Relaxed structures: Nb2C

Films of Nb2C with (11-20) faces were cut to different thicknesses. Each has the bulk's composition, and bare surfaces. The in-plane lattice was held at the bulk's, and all atoms relaxed.

The (11-20) surface of Nb2C (P-3m1), 4.7 Å film, relaxed in PBE (Quantum ESPRESSO):
9
Lattice="4.986 0 0 0 5.4309 0 0 0 16.134" pbc="T T F"
Nb 3.845 0.991 6.616
C 0 2.715 6.579
Nb 1.141 4.44 6.616
C 0 0 8.067
Nb 1.32 1.782 8.067
Nb 3.666 3.649 8.067
Nb 3.845 0.991 9.518
Nb 1.141 4.44 9.518
C 0 2.715 9.555

The (11-20) surface of Nb2C (P-3m1), 6.3 Å film, relaxed in PBE (Quantum ESPRESSO):
12
Lattice="4.986 0 0 0 5.4309 0 0 0 17.701" pbc="T T F"
Nb 3.839 0.99 6.581
C 0 2.715 6.563
Nb 1.147 4.441 6.581
C 0 0 8.082
Nb 1.252 1.783 8.056
Nb 3.734 3.648 8.056
Nb 3.734 0.933 9.645
C 0 2.715 9.619
Nb 1.252 4.498 9.645
C 0 0 11.138
Nb 1.147 1.725 11.12
Nb 3.839 3.706 11.12

The (11-20) surface of Nb2C (P-3m1), 7.8 Å film, relaxed in PBE (Quantum ESPRESSO):
15
Lattice="4.986 0 0 0 5.4309 0 0 0 19.268" pbc="T T F"
Nb 3.838 0.975 6.585
C 0 2.715 6.585
Nb 1.148 4.456 6.585
Nb 1.284 1.782 8.037
Nb 3.702 3.649 8.037
C 0 0 8.063
Nb 3.788 0.919 9.634
C 0 2.715 9.634
Nb 1.198 4.512 9.634
C 0 0 11.205
Nb 1.284 1.782 11.231
Nb 3.702 3.649 11.231
Nb 3.838 0.975 12.683
C 0 2.715 12.683
Nb 1.148 4.456 12.683
